Relaxed structures: C6H21BN3P

In C6H21BN3P, every B atom was replaced by Al or Ga. Each began in the structure of C6H21BN3P, and the atoms and the lattice relaxed within its symmetry.

C6H21BN3P (Cc), relaxed in rVV10 (our DFT code):
{"group": "Cc", "cell": {"a": 12.851, "b": 10.83, "c": 7.557, "beta": 98.58}, "sites": [["B", "4a", 0.1181, 0.2023, 0.7013], ["C", "4a", 0.0233, 0.2008, 0.1185], ["C", "4a", 0.0348, 0.4573, 0.4069], ["C", "4a", 0.2242, 0.4649, 0.4929], ["C", "4a", 0.2849, 0.2225, 0.2348], ["C", "4a", 0.2915, 0.0754, 0.4839], ["C", "4a", 0.4454, 0.3883, 0.8682], ["H", "4a", 0.0193, 0.473, 0.5449], ["H", "4a", 0.0389, 0.4523, 0.8421], ["H", "4a", 0.04, 0.2593, 0.7275], ["H", "4a", 0.0414, 0.1144, 0.0524], ["H", "4a", 0.0778, 0.2723, 0.0865], ["H", "4a", 0.1084, 0.0919, 0.7237], ["H", "4a", 0.1979, 0.2437, 0.7889], ["H", "4a", 0.2187, 0.4817, 0.6353], ["H", "4a", 0.2239, 0.445, 0.9257], ["H", "4a", 0.2553, 0.1554, 0.1296], ["H", "4a", 0.257, 0.3144, 0.1898], ["H", "4a", 0.2601, 0.0045, 0.9021], ["H", "4a", 0.2711, 0.0644, 0.6186], ["H", "4a", 0.2986, 0.4179, 0.4838], ["H", "4a", 0.3691, 0.3432, 0.823], ["H", "4a", 0.3715, 0.2222, 0.2516], ["H", "4a", 0.3776, 0.0756, 0.4939], ["H", "4a", 0.4427, 0.2708, 0.5626], ["H", "4a", 0.4435, 0.4818, 0.8096], ["H", "4a", 0.4561, 0.3969, 0.0141], ["H", "4a", 0.469, 0.0953, 0.8344], ["N", "4a", 0.0307, 0.1848, 0.3128], ["N", "4a", 0.1348, 0.3917, 0.4037], ["N", "4a", 0.2508, 0.1937, 0.4077], ["P", "4a", 0.1324, 0.2381, 0.4571]]}

C6H21BN3P (Cc), relaxed in optPBE-vdW (VASP):
{"group": "Cc", "cell": {"a": 12.967, "b": 10.999, "c": 7.669, "beta": 98.02}, "sites": [["B", "4a", 0.1179, 0.2027, 0.6974], ["C", "4a", 0.0254, 0.2011, 0.1239], ["C", "4a", 0.0352, 0.4529, 0.4078], ["C", "4a", 0.2226, 0.4608, 0.4917], ["C", "4a", 0.2839, 0.2229, 0.2352], ["C", "4a", 0.2902, 0.0779, 0.4805], ["C", "4a", 0.447, 0.3862, 0.8703], ["H", "4a", 0.0191, 0.4683, 0.5439], ["H", "4a", 0.0395, 0.458, 0.844], ["H", "4a", 0.0407, 0.2594, 0.7239], ["H", "4a", 0.0439, 0.1159, 0.059], ["H", "4a", 0.079, 0.2719, 0.0917], ["H", "4a", 0.1081, 0.094, 0.7196], ["H", "4a", 0.1971, 0.2435, 0.7822], ["H", "4a", 0.2165, 0.4769, 0.632], ["H", "4a", 0.2221, 0.4504, 0.9255], ["H", "4a", 0.2551, 0.1566, 0.1318], ["H", "4a", 0.2565, 0.3134, 0.191], ["H", "4a", 0.2596, 0.001, 0.9004], ["H", "4a", 0.2699, 0.0674, 0.6135], ["H", "4a", 0.2965, 0.4148, 0.4821], ["H", "4a", 0.3697, 0.2226, 0.2519], ["H", "4a", 0.3719, 0.3407, 0.8262], ["H", "4a", 0.3755, 0.0788, 0.489], ["H", "4a", 0.4446, 0.4782, 0.8122], ["H", "4a", 0.4456, 0.2714, 0.5699], ["H", "4a", 0.4571, 0.3947, 0.0139], ["H", "4a", 0.4703, 0.099, 0.8367], ["N", "4a", 0.0324, 0.185, 0.3154], ["N", "4a", 0.1344, 0.3883, 0.404], ["N", "4a", 0.2491, 0.1941, 0.4053], ["P", "4a", 0.1324, 0.2375, 0.4559]]}

C6H21BN3P (Cc), relaxed in r2SCAN+D3(BJ) (VASP):
{"group": "Cc", "cell": {"a": 12.75, "b": 10.725, "c": 7.494, "beta": 98.4}, "sites": [["B", "4a", 0.1179, 0.2009, 0.6988], ["C", "4a", 0.0246, 0.2015, 0.1185], ["C", "4a", 0.0346, 0.456, 0.4093], ["C", "4a", 0.2238, 0.4638, 0.4944], ["C", "4a", 0.2848, 0.2234, 0.2345], ["C", "4a", 0.2912, 0.0753, 0.483], ["C", "4a", 0.4454, 0.3879, 0.8673], ["H", "4a", 0.0192, 0.4709, 0.5481], ["H", "4a", 0.0386, 0.4527, 0.8457], ["H", "4a", 0.0396, 0.2581, 0.7258], ["H", "4a", 0.043, 0.1153, 0.0511], ["H", "4a", 0.079, 0.2738, 0.0871], ["H", "4a", 0.108, 0.0899, 0.7214], ["H", "4a", 0.1979, 0.2422, 0.7872], ["H", "4a", 0.218, 0.4796, 0.6374], ["H", "4a", 0.2231, 0.4453, 0.9283], ["H", "4a", 0.2554, 0.1566, 0.1283], ["H", "4a", 0.2572, 0.3159, 0.1903], ["H", "4a", 0.26, 0.0052, 0.9017], ["H", "4a", 0.2711, 0.0644, 0.6184], ["H", "4a", 0.2986, 0.4171, 0.4846], ["H", "4a", 0.3696, 0.3413, 0.8217], ["H", "4a", 0.3716, 0.2228, 0.252], ["H", "4a", 0.3774, 0.0762, 0.4916], ["H", "4a", 0.4426, 0.4816, 0.8077], ["H", "4a", 0.4439, 0.27, 0.5631], ["H", "4a", 0.4555, 0.3969, 0.0134], ["H", "4a", 0.4685, 0.0964, 0.8366], ["N", "4a", 0.0319, 0.1841, 0.3129], ["N", "4a", 0.1345, 0.3904, 0.405], ["N", "4a", 0.2499, 0.1936, 0.4068], ["P", "4a", 0.1325, 0.2375, 0.4559]]}

C6H21BN3P (Cc), relaxed in HSE06+D3(BJ) (VASP):
{"group": "Cc", "cell": {"a": 12.811, "b": 10.77, "c": 7.56, "beta": 98.49}, "sites": [["B", "4a", 0.1182, 0.2031, 0.6969], ["C", "4a", 0.0244, 0.2025, 0.1226], ["C", "4a", 0.0359, 0.4562, 0.4054], ["C", "4a", 0.2236, 0.4628, 0.4929], ["C", "4a", 0.2838, 0.2236, 0.2369], ["C", "4a", 0.2889, 0.0763, 0.482], ["C", "4a", 0.4475, 0.3866, 0.8697], ["H", "4a", 0.0189, 0.4728, 0.5414], ["H", "4a", 0.0404, 0.2603, 0.7236], ["H", "4a", 0.0408, 0.4538, 0.8404], ["H", "4a", 0.0425, 0.1165, 0.0565], ["H", "4a", 0.0785, 0.2741, 0.0907], ["H", "4a", 0.1085, 0.0927, 0.7197], ["H", "4a", 0.198, 0.2446, 0.7835], ["H", "4a", 0.2184, 0.4795, 0.6344], ["H", "4a", 0.2234, 0.4472, 0.9264], ["H", "4a", 0.2555, 0.1574, 0.1309], ["H", "4a", 0.2562, 0.3156, 0.1931], ["H", "4a", 0.2578, 0.0037, 0.9012], ["H", "4a", 0.268, 0.0658, 0.6156], ["H", "4a", 0.2976, 0.4157, 0.4835], ["H", "4a", 0.3701, 0.2238, 0.2554], ["H", "4a", 0.3712, 0.3419, 0.8259], ["H", "4a", 0.3747, 0.0764, 0.4926], ["H", "4a", 0.4441, 0.2692, 0.5675], ["H", "4a", 0.4457, 0.48, 0.8115], ["H", "4a", 0.4587, 0.3952, 0.0146], ["H", "4a", 0.4707, 0.0963, 0.8327], ["N", "4a", 0.0316, 0.1865, 0.3143], ["N", "4a", 0.1348, 0.3905, 0.4055], ["N", "4a", 0.2481, 0.1932, 0.4054], ["P", "4a", 0.1323, 0.2388, 0.4552]]}

C6H21AlN3P (Cc), relaxed in HSE06+D3(BJ) (VASP):
{"group": "Cc", "cell": {"a": 12.866, "b": 11.127, "c": 8.03, "beta": 97.89}, "sites": [["Al", "4a", 0.1312, 0.1931, 0.7374], ["C", "4a", 0.0085, 0.2, 0.1437], ["C", "4a", 0.0321, 0.4455, 0.4043], ["C", "4a", 0.2203, 0.4545, 0.4593], ["C", "4a", 0.2722, 0.219, 0.2154], ["C", "4a", 0.3007, 0.0917, 0.4632], ["C", "4a", 0.4561, 0.3996, 0.8884], ["H", "4a", 0.023, 0.4662, 0.5352], ["H", "4a", 0.0308, 0.2681, 0.7756], ["H", "4a", 0.0317, 0.4697, 0.8356], ["H", "4a", 0.0328, 0.1205, 0.079], ["H", "4a", 0.0514, 0.2776, 0.1064], ["H", "4a", 0.1215, 0.0506, 0.7557], ["H", "4a", 0.2153, 0.4583, 0.8965], ["H", "4a", 0.2236, 0.471, 0.5947], ["H", "4a", 0.2335, 0.3008, 0.165], ["H", "4a", 0.2424, 0.2476, 0.8169], ["H", "4a", 0.2487, 0.1453, 0.1279], ["H", "4a", 0.2808, 0.0082, 0.3942], ["H", "4a", 0.2813, 0.0805, 0.5904], ["H", "4a", 0.2927, 0.4108, 0.4375], ["H", "4a", 0.357, 0.2317, 0.2229], ["H", "4a", 0.3753, 0.3674, 0.8592], ["H", "4a", 0.385, 0.1067, 0.472], ["H", "4a", 0.4249, 0.285, 0.6027], ["H", "4a", 0.4624, 0.489, 0.8337], ["H", "4a", 0.4652, 0.1084, 0.8505], ["H", "4a", 0.4743, 0.408, 0.0245], ["N", "4a", 0.0266, 0.1846, 0.3245], ["N", "4a", 0.1298, 0.3826, 0.3922], ["N", "4a", 0.2455, 0.1941, 0.382], ["P", "4a", 0.1326, 0.2354, 0.4417]]}

C6H21GaN3P (Cc), relaxed in optPBE-vdW (VASP):
{"group": "Cc", "cell": {"a": 13.072, "b": 11.306, "c": 8.158, "beta": 99.95}, "sites": [["C", "4a", 0.0124, 0.1988, 0.136], ["C", "4a", 0.0322, 0.4439, 0.4019], ["C", "4a", 0.2205, 0.4543, 0.4657], ["C", "4a", 0.2735, 0.2194, 0.2269], ["C", "4a", 0.3003, 0.0898, 0.4723], ["C", "4a", 0.4532, 0.3969, 0.8739], ["Ga", "4a", 0.129, 0.1939, 0.7369], ["H", "4a", 0.0248, 0.4637, 0.5323], ["H", "4a", 0.0308, 0.2683, 0.7638], ["H", "4a", 0.0309, 0.4717, 0.8343], ["H", "4a", 0.0372, 0.1192, 0.075], ["H", "4a", 0.0564, 0.2752, 0.1031], ["H", "4a", 0.1178, 0.0555, 0.7504], ["H", "4a", 0.2144, 0.459, 0.9035], ["H", "4a", 0.223, 0.4695, 0.6006], ["H", "4a", 0.2353, 0.3008, 0.1752], ["H", "4a", 0.2377, 0.2452, 0.8228], ["H", "4a", 0.2496, 0.146, 0.1393], ["H", "4a", 0.2778, 0.0085, 0.4003], ["H", "4a", 0.282, 0.0784, 0.5977], ["H", "4a", 0.293, 0.4116, 0.4484], ["H", "4a", 0.3582, 0.231, 0.239], ["H", "4a", 0.374, 0.3616, 0.8369], ["H", "4a", 0.3847, 0.102, 0.4832], ["H", "4a", 0.4294, 0.286, 0.588], ["H", "4a", 0.4574, 0.4858, 0.8192], ["H", "4a", 0.4654, 0.1097, 0.846], ["H", "4a", 0.4694, 0.4056, 0.0098], ["N", "4a", 0.0278, 0.1839, 0.3174], ["N", "4a", 0.1303, 0.3819, 0.3916], ["N", "4a", 0.2473, 0.1949, 0.3923], ["P", "4a", 0.1329, 0.2348, 0.4442]]}

C6H21GaN3P (Cc), relaxed in r2SCAN+D3(BJ) (VASP):
{"group": "Cc", "cell": {"a": 12.869, "b": 10.984, "c": 7.953, "beta": 100.06}, "sites": [["C", "4a", 0.0116, 0.1987, 0.1315], ["C", "4a", 0.0316, 0.4465, 0.4037], ["C", "4a", 0.2211, 0.4572, 0.4685], ["C", "4a", 0.2738, 0.2183, 0.2245], ["C", "4a", 0.3023, 0.0868, 0.4747], ["C", "4a", 0.4516, 0.3996, 0.8724], ["Ga", "4a", 0.1292, 0.1911, 0.7361], ["H", "4a", 0.0242, 0.4655, 0.5369], ["H", "4a", 0.0303, 0.4665, 0.8367], ["H", "4a", 0.0306, 0.2657, 0.7667], ["H", "4a", 0.0356, 0.1175, 0.0679], ["H", "4a", 0.0568, 0.2764, 0.0989], ["H", "4a", 0.1184, 0.0504, 0.7527], ["H", "4a", 0.2149, 0.4538, 0.9059], ["H", "4a", 0.2237, 0.4721, 0.606], ["H", "4a", 0.2357, 0.302, 0.1723], ["H", "4a", 0.2381, 0.243, 0.826], ["H", "4a", 0.2486, 0.144, 0.1348], ["H", "4a", 0.2799, 0.0031, 0.4023], ["H", "4a", 0.2846, 0.0755, 0.603], ["H", "4a", 0.2944, 0.4139, 0.4503], ["H", "4a", 0.3594, 0.2292, 0.2361], ["H", "4a", 0.3718, 0.3629, 0.834], ["H", "4a", 0.3873, 0.1001, 0.4852], ["H", "4a", 0.428, 0.2842, 0.5829], ["H", "4a", 0.4553, 0.4904, 0.8162], ["H", "4a", 0.464, 0.1078, 0.8454], ["H", "4a", 0.4676, 0.4087, 0.011], ["N", "4a", 0.0273, 0.1822, 0.3159], ["N", "4a", 0.1303, 0.3835, 0.3926], ["N", "4a", 0.2479, 0.1934, 0.3929], ["P", "4a", 0.133, 0.2338, 0.4438]]}
